Relaxed structures: BaAgSi

One point defect at a time was put into BaAgSi: Si-on-Ag antisite; Ba vacancy. The perfect cell has 24 atoms. Its lattice was held, and the atoms relaxed.

A neutral Si-on-Ag antisite in BaAgSi (Immm), 24-atom cell, relaxed in r2SCAN:
{"group": "Fmm2", "cell": {"a": 9.076, "b": 19.345, "c": 15.362}, "sites": [["Ag", "4a", 0, 0, 0.1558], ["Ag", "4a", 0, 0, 0.3459], ["Ag", "4a", 0, 0, 0.6592], ["Ag", "8b", 0.25, 0.25, 0.096], ["Ag", "8b", 0.25, 0.25, 0.403], ["Ba", "8c", 0, 0.1301, 0.0004], ["Ba", "8c", 0, 0.1306, 0.4997], ["Ba", "16e", 0.2474, 0.1192, 0.7492], ["Si", "4a", 0, 0, 0.8466], ["Si", "8c", 0, 0.2466, 0.3249], ["Si", "8c", 0, 0.2489, 0.6737], ["Si", "8d", 0.2351, 0, 0.9228], ["Si", "8d", 0.2489, 0, 0.0774]]}

A neutral Si-on-Ag antisite in BaAgSi (Immm), 24-atom cell, relaxed in PBEsol:
{"group": "Fmm2", "cell": {"a": 8.947, "b": 18.965, "c": 15.187}, "sites": [["Ag", "4a", 0, 0, 0.1567], ["Ag", "4a", 0, 0, 0.3458], ["Ag", "4a", 0, 0, 0.6619], ["Ag", "8b", 0.25, 0.25, 0.0946], ["Ag", "8b", 0.25, 0.25, 0.4045], ["Ba", "8c", 0, 0.1301, 0], ["Ba", "8c", 0, 0.131, 0.4998], ["Ba", "16e", 0.2485, 0.1194, 0.7493], ["Si", "4a", 0, 0, 0.8441], ["Si", "8c", 0, 0.2478, 0.3253], ["Si", "8c", 0, 0.2487, 0.673], ["Si", "8d", 0.2379, 0, 0.9221], ["Si", "8d", 0.2496, 0, 0.0779]]}

A neutral Ba vacancy in BaAgSi (Immm), 24-atom cell, relaxed in r2SCAN:
{"group": "Fmm2", "cell": {"a": 9.076, "b": 15.362, "c": 19.345}, "sites": [["Ag", "8c", 0, 0.1396, 0.0045], ["Ag", "8c", 0, 0.1508, 0.5001], ["Ag", "16e", 0.2457, 0.0977, 0.2497], ["Ba", "4a", 0, 0, 0.3621], ["Ba", "4a", 0, 0, 0.6316], ["Ba", "4a", 0, 0, 0.8657], ["Ba", "8b", 0.25, 0.25, 0.12], ["Ba", "8b", 0.25, 0.25, 0.3845], ["Si", "8c", 0, 0.1723, 0.7446], ["Si", "8c", 0, 0.1791, 0.26], ["Si", "16e", 0.2462, 0.075, 0.4957]]}

A neutral Ba vacancy in BaAgSi (Immm), 24-atom cell, relaxed in PBEsol:
{"group": "Fmm2", "cell": {"a": 8.947, "b": 15.187, "c": 18.965}, "sites": [["Ag", "8c", 0, 0.1456, 0.0035], ["Ag", "8c", 0, 0.1556, 0.5005], ["Ag", "16e", 0.246, 0.096, 0.2497], ["Ba", "4a", 0, 0, 0.3635], ["Ba", "4a", 0, 0, 0.6304], ["Ba", "4a", 0, 0, 0.8663], ["Ba", "8b", 0.25, 0.25, 0.1201], ["Ba", "8b", 0.25, 0.25, 0.3844], ["Si", "8c", 0, 0.1718, 0.745], ["Si", "8c", 0, 0.1779, 0.2599], ["Si", "16e", 0.2466, 0.0755, 0.4956]]}
